Relaxed structures: Fe3O4

In Fe3O4, every O atom was replaced by S or Se. Each began in the structure of Fe3O4, and the atoms and the lattice relaxed within its symmetry.

Fe3S4 (Fd-3m), spin-polarized, unstable to distortion according to a learned potential, relaxed in PBEsol (doubtful):
{"group": "Fd-3m", "origin": 2, "cell": {"a": 9.245}, "sites": [["Fe", "8b", 0.125, 0.125, 0.625], ["Fe", "16c", 0, 0, 0], ["S", "32e", 0.0048, 0.0048, 0.2452]]}
